Relaxed structures: HfMoCN

In HfMoCN, every Mo atom was replaced by Zr or W. Each began in the structure of HfMoCN, and the atoms and the lattice relaxed within its symmetry.

HfMoCN (P3m1), relaxed in PBE (Quantum ESPRESSO):
{"group": "P3m1", "cell": {"a": 3.0, "c": 5.78}, "sites": [["C", "1b", "1/3", "2/3", 0.9801], ["Hf", "1c", "2/3", "1/3", 0.2505], ["Mo", "1c", "2/3", "1/3", 0.7525], ["N", "1b", "1/3", "2/3", 0.5168]]}

HfMoCN (P3m1), relaxed in rSCAN (VASP):
{"group": "P3m1", "cell": {"a": 2.987, "c": 5.746}, "sites": [["C", "1b", "1/3", "2/3", 0.9815], ["Hf", "1c", "2/3", "1/3", 0.251], ["Mo", "1c", "2/3", "1/3", 0.7528], ["N", "1b", "1/3", "2/3", 0.5148]]}

HfZrCN (P3m1), relaxed in PBE (Quantum ESPRESSO):
{"group": "P3m1", "cell": {"a": 3.187, "c": 5.828}, "sites": [["C", "1b", "1/3", "2/3", 0.0043], ["Hf", "1c", "2/3", "1/3", 0.2477], ["N", "1b", "1/3", "2/3", 0.4959], ["Zr", "1c", "2/3", "1/3", 0.7522]]}

HfZrCN (P3m1), relaxed in LDA (VASP):
{"group": "P3m1", "cell": {"a": 3.133, "c": 5.739}, "sites": [["C", "1b", "1/3", "2/3", 0.0049], ["Hf", "1c", "2/3", "1/3", 0.2485], ["N", "1b", "1/3", "2/3", 0.4954], ["Zr", "1c", "2/3", "1/3", 0.7512]]}

HfZrCN (P3m1), relaxed in rSCAN (VASP):
{"group": "P3m1", "cell": {"a": 3.172, "c": 5.789}, "sites": [["C", "1b", "1/3", "2/3", 0.0054], ["Hf", "1c", "2/3", "1/3", 0.2478], ["N", "1b", "1/3", "2/3", 0.4945], ["Zr", "1c", "2/3", "1/3", 0.7522]]}

HfWCN (P3m1), relaxed in PBE (Quantum ESPRESSO):
{"group": "P3m1", "cell": {"a": 3.0, "c": 5.813}, "sites": [["C", "1b", "1/3", "2/3", 0.9799], ["Hf", "1c", "2/3", "1/3", 0.2494], ["N", "1b", "1/3", "2/3", 0.5174], ["W", "1c", "2/3", "1/3", 0.7533]]}

HfWCN (P3m1), relaxed in LDA (VASP):
{"group": "P3m1", "cell": {"a": 2.953, "c": 5.727}, "sites": [["C", "1b", "1/3", "2/3", 0.9812], ["Hf", "1c", "2/3", "1/3", 0.25], ["N", "1b", "1/3", "2/3", 0.5163], ["W", "1c", "2/3", "1/3", 0.7524]]}

HfWCN (P3m1), relaxed in rSCAN (VASP):
{"group": "P3m1", "cell": {"a": 2.984, "c": 5.777}, "sites": [["C", "1b", "1/3", "2/3", 0.9809], ["Hf", "1c", "2/3", "1/3", 0.2498], ["N", "1b", "1/3", "2/3", 0.5157], ["W", "1c", "2/3", "1/3", 0.7536]]}

HfZrCN (P3m1), held on the lattice of HfMoCN, relaxed in PBE (Quantum ESPRESSO):
{"group": "P3m1", "cell": {"a": 3.0, "c": 5.78}, "sites": [["C", "1b", "1/3", "2/3", 0.0036], ["Hf", "1c", "2/3", "1/3", 0.2487], ["N", "1b", "1/3", "2/3", 0.4963], ["Zr", "1c", "2/3", "1/3", 0.7514]]}

HfZrCN (P3m1), held on the lattice of HfMoCN, relaxed in LDA (VASP):
{"group": "P3m1", "cell": {"a": 2.951, "c": 5.697}, "sites": [["C", "1b", "1/3", "2/3", 0.0042], ["Hf", "1c", "2/3", "1/3", 0.2495], ["N", "1b", "1/3", "2/3", 0.4957], ["Zr", "1c", "2/3", "1/3", 0.7506]]}

HfZrCN (P3m1), held on the lattice of HfMoCN, relaxed in rSCAN (VASP):
{"group": "P3m1", "cell": {"a": 2.987, "c": 5.746}, "sites": [["C", "1b", "1/3", "2/3", 0.0049], ["Hf", "1c", "2/3", "1/3", 0.2487], ["N", "1b", "1/3", "2/3", 0.4949], ["Zr", "1c", "2/3", "1/3", 0.7516]]}
